AgCuVSO3 (P1)

This crystal was modelled from AgZnVO4 (I-4) by replacing 25% of the O by S in an ordered pattern, then replacing Zn by Cu.

Structure relaxed by PBEsol in a DFT program. Relaxed separately: the hybrid HSE06 and the machine-learned potential MACE-MPA-0.

Computing times, on virtual CPUs of a shared AMD EPYC server
Method | k-points | One run
PBEsol | 8×8×9 | 3.5 min on 1 CPU
HSE06 | 8×8×9 | 1.9 min on 8 CPUs
MACE-MPA-0 | n/a | under 1 s on 1 CPU
One run is the wall time to compute the 7-atom cell from scratch, at fixed geometry with those k-points, plus any analysis of its bands, orbitals and charges, which differs between methods.

The formation energy's elemental references include the S8 molecule. HSE06 tends to make a metal's bands too wide and its moments too large, so a GGA is often nearer to measurement. The density of states is a broadened average over interpolated bands, and can be 20% or more from the value at the Fermi level itself.

The crystal is triclinic (P1). Its primitive cell in extended XYZ format, in Å:
7
Lattice="-4.0063 2.4518 -3.1119 -3.6519 -2.5607 2.38 4.0599 2.6592 3.1928" pbc="T T T"
S -2.582 -1.171 1.121
O -0.53 1.176 1.859
O 0.985 3.512 1.243
O -4.65 1.486 0.579
V -1.568 0.089 2.692
Cu -3.829 -0.012 -0.321
Ag -0.562 -0.013 -0.014

Property | PBEsol | HSE06 | MACE-MPA-0
Formation energy (eV/atom) | −1.117 | −1.104 | n/a
Volume per atom (Å³) | 15.46 | 16.25 | 17.49
Bulk modulus (GPa) | n/a | n/a | 30
Density of states at E_F (states/eV per atom) | 0.43 | 0.16 | n/a
Highest phonon at Γ (cm⁻¹) | 811 | n/a | 776

It has no band gap in PBEsol. It has none in HSE06 either. r2SCAN in a DFT program has no result, as its relaxation didn't settle in 14 steps.

At 0 K, PBEsol finds no imaginary vibration at the zone centre.